Crystal record: Lu2Zr2O7 (Fd-3m)

Lu2Zr2O7 was modelled from La2Zr2O7 (Fd-3m) by replacing La by Lu.

Method
Structure relaxed by PBEsol in a DFT program. Also run on that structure: the hybrid PBE0. Relaxed separately: the machine-learned potential SevenNet-l3i5 and r2SCAN+rVV10.

Computing times, on virtual CPUs of a shared Intel Xeon (Granite Rapids) server
Method | k-points | One run
PBEsol | 3×3×3 | 43 s on 1 CPU
r2SCAN+rVV10 | 3×3×3 | 62 s on 1 CPU
PBE0 | 2×2×2 | 1.8 min on 1 CPU
SevenNet-l3i5 | n/a | 2 s on 1 CPU
One run is the wall time to compute the 22-atom cell from scratch, at fixed geometry with those k-points, plus any analysis of its bands, orbitals and charges, which differs between methods.

Structure
Cubic, Fd-3m (No. 227, origin choice 1), with a = 10.348 Å
O 8a (0, 0, 0), 48f (0, 0, 0.2814)
Zr 16d (0.1250, 0.1250, 0.6250)
Lu 16c (0.1250, 0.1250, 0.1250)

Lu has 8 O at 2.24 to 2.44 Å; Zr has 6 O at 2.07 Å.

Properties
Property | Method and value
Band gap (eV) | PBEsol gives 2.20, PBE0 gives 4.55, r2SCAN+rVV10 gives 2.74
Formation energy (eV/atom) | PBEsol gives −3.467, SevenNet-l3i5 gives −3.399, r2SCAN+rVV10 gives −3.770
Volume per atom (Å³) | PBEsol gives 12.59, SevenNet-l3i5 gives 13.01, r2SCAN+rVV10 gives 12.66
Bulk modulus (GPa) | PBEsol gives 179, SevenNet-l3i5 gives 166, r2SCAN+rVV10 gives 186
Harmonic-mean electron mass (m_e) | PBEsol gives 0.546, r2SCAN+rVV10 gives 0.590
Harmonic-mean hole mass (m_e) | PBEsol gives 1.22, r2SCAN+rVV10 gives 1.23
Shear modulus (GPa) | PBEsol gives 92, SevenNet-l3i5 gives 85, r2SCAN+rVV10 gives 98

In PBEsol the valence edge is mainly O p.

Experiment
A sample of this composition has been made, with a cell that fits R-3 (Hájek et al., 2026).

Stability
At 0 K, PBEsol finds no imaginary vibration at the zone centre, though SevenNet-l3i5 finds it unstable, with imaginary vibration at the zone centre (down to 52i cm⁻¹).